Relaxed structures: Ca3Zn2As4

Films of Ca3Zn2As4 with (010) faces were cut to different thicknesses. Each has the bulk's composition, and bare surfaces. Indices refer to the conventional cell of the ordered crystal (C2/m). The in-plane lattice was held at the bulk's, and all atoms relaxed.

The (010) surface of Ca3Zn2As4 (C2/m), 4.1 Å film, relaxed in r2SCAN:
18
Lattice="14.2207 0.0516 0 -0.3717 6.7409 0 0 0 15.0622" pbc="T T F"
As 4.047 3.233 6.373
As 9.802 3.559 6.373
As -0.051 2.167 6.523
As 13.9 4.625 6.523
Zn 2.275 1.545 6.72
Ca 6.925 3.396 6.735
Zn 11.574 5.248 6.72
Ca 9.238 0.7 6.869
Ca 4.611 6.093 6.869
Ca 11.907 2.748 8.193
Ca 1.942 4.045 8.193
Ca 0 0 8.327
Zn 4.65 1.851 8.342
Zn 9.199 4.941 8.342
As 6.976 1.229 8.54
As 6.873 5.564 8.54
As 2.878 0.163 8.689
As 10.971 6.63 8.689

The (010) surface of Ca3Zn2As4 (C2/m), 4.1 Å film, relaxed in PBEsol:
18
Lattice="14.0789 -0.0001 0 -0.3922 6.6598 0 0 0 15.0622" pbc="T T F"
As 3.973 3.174 6.34
As 9.714 3.486 6.34
As -0.107 2.121 6.563
As 13.794 4.538 6.563
Zn 2.215 1.483 6.74
Ca 6.843 3.33 6.652
Zn 11.471 5.177 6.74
Ca 9.174 0.629 6.822
Ca 4.513 6.03 6.822
Ca 11.748 2.7 8.24
Ca 1.938 3.959 8.24
Zn 4.628 1.847 8.322
Zn 9.059 4.813 8.322
Ca 0 0 8.41
As 6.95 1.208 8.5
As 6.736 5.451 8.5
As 2.87 0.156 8.722
As 10.816 6.503 8.722

The (010) surface of Ca3Zn2As4 (C2/m), 6.2 Å film, relaxed in r2SCAN:
27
Lattice="14.2207 0.0516 0 -0.3717 6.7409 0 0 0 17.1244" pbc="T T F"
As 4.071 3.389 6.304
As 9.778 3.404 6.304
Ca 6.925 3.396 6.364
As -0.069 2.207 6.589
As 13.918 4.586 6.589
Ca 9.168 0.333 6.743
Zn 2.306 1.836 6.71
Zn 11.543 4.956 6.71
Ca 4.681 6.46 6.743
Ca 0 0 8.562
As 2.95 0.247 8.562
As 7.01 1.399 8.562
Zn 4.742 2.641 8.562
Ca 11.94 2.642 8.562
Ca 1.909 4.151 8.562
Zn 9.107 4.151 8.562
As 6.839 5.394 8.562
As 10.899 6.546 8.562
Ca 9.168 0.333 10.381
Zn 2.306 1.836 10.414
Zn 11.543 4.956 10.414
Ca 4.681 6.46 10.381
As -0.069 2.207 10.536
As 13.918 4.586 10.536
As 4.071 3.389 10.821
Ca 6.925 3.396 10.76
As 9.778 3.404 10.821

The (010) surface of Ca3Zn2As4 (C2/m), 6.2 Å film, relaxed in PBEsol:
27
Lattice="14.0789 -0.0001 0 -0.3922 6.6598 0 0 0 17.1244" pbc="T T F"
As 4.022 3.293 6.304
As 9.665 3.367 6.304
Ca 6.843 3.33 6.386
As 13.94 2.159 6.584
As -0.254 4.501 6.584
Ca 9.076 0.26 6.732
Zn 2.23 1.768 6.688
Zn 11.457 4.892 6.688
Ca 4.61 6.4 6.732
Ca 0 0 8.562
As 2.93 0.235 8.562
As 6.977 1.359 8.562
Zn 4.671 2.511 8.562
Ca 11.776 2.606 8.562
Ca 1.91 4.053 8.562
Zn 9.016 4.148 8.562
As 6.71 5.301 8.562
As 10.757 6.425 8.562
Ca 9.076 0.26 10.392
Zn 2.23 1.768 10.436
Zn 11.457 4.892 10.436
Ca 4.61 6.4 10.392
As 13.94 2.159 10.541
As -0.254 4.501 10.541
Ca 6.843 3.33 10.738
As 4.022 3.293 10.82
As 9.665 3.367 10.82

The (010) surface of Ca3Zn2As4 (C2/m), 8.2 Å film, relaxed in r2SCAN:
36
Lattice="14.2207 0.0516 0 -0.3717 6.7409 0 0 0 19.1865" pbc="T T F"
As 4.069 3.226 6.309
As 9.78 3.566 6.309
As -0.118 2.158 6.485
Ca 6.925 3.396 6.461
As -0.254 4.583 6.485
Zn 2.218 1.704 6.615
Zn 11.631 5.089 6.615
Ca 9.333 0.576 6.714
Ca 4.516 6.217 6.714
Ca 0 0 8.43
As 7.005 1.263 8.4
As 6.844 5.529 8.4
Zn 4.587 2.138 8.48
Zn 9.262 4.654 8.48
As 2.927 0.114 8.553
Ca 12.082 2.891 8.56
Ca 1.767 3.901 8.56
As 10.922 6.678 8.553
Ca 9.063 0.557 10.627
As 3.997 3.282 10.633
As 9.852 3.511 10.633
Ca 4.786 6.236 10.627
Zn 2.338 1.258 10.707
Zn 11.511 5.535 10.707
As -0.081 2.133 10.786
Ca 6.925 3.396 10.757
As 13.93 4.66 10.786
Ca 11.812 2.872 12.472
Ca 2.037 3.92 12.472
Zn 4.706 1.692 12.572
Zn 9.143 5.1 12.572
Ca 0 0 12.726
As 7.043 1.239 12.701
As 6.806 5.554 12.701
As 2.855 0.17 12.877
As 10.994 6.623 12.877

The (010) surface of Ca3Zn2As4 (C2/m), 8.2 Å film, relaxed in PBEsol:
36
Lattice="14.0789 -0.0001 0 -0.3922 6.6598 0 0 0 19.1865" pbc="T T F"
As 4.008 3.169 6.321
As 9.678 3.491 6.321
As 13.91 2.123 6.511
Ca 6.843 3.33 6.462
As -0.223 4.537 6.511
Zn 2.172 1.637 6.639
Zn 11.514 5.023 6.639
Ca 9.213 0.487 6.725
Ca 4.473 6.173 6.725
As 6.963 1.262 8.435
As 6.724 5.398 8.435
Ca 0 0 8.467
Zn 4.566 2.12 8.489
Zn 9.121 4.54 8.489
As 2.9 0.09 8.554
Ca 11.929 2.852 8.592
Ca 1.757 3.807 8.592
As 10.787 6.57 8.554
Ca 8.993 0.477 10.594
As 3.944 3.24 10.633
As 9.743 3.42 10.633
Ca 4.694 6.182 10.594
Zn 2.278 1.21 10.698
Ca 6.843 3.33 10.719
Zn 11.409 5.449 10.698
As -0.119 2.068 10.752
As 13.806 4.592 10.752
Zn 4.671 1.693 12.548
Ca 11.709 2.843 12.461
Ca 1.978 3.817 12.461
Zn 9.016 4.967 12.548
Ca 0 0 12.724
As 7.013 1.207 12.675
As 6.674 5.453 12.675
As 2.835 0.161 12.865
As 10.852 6.499 12.865
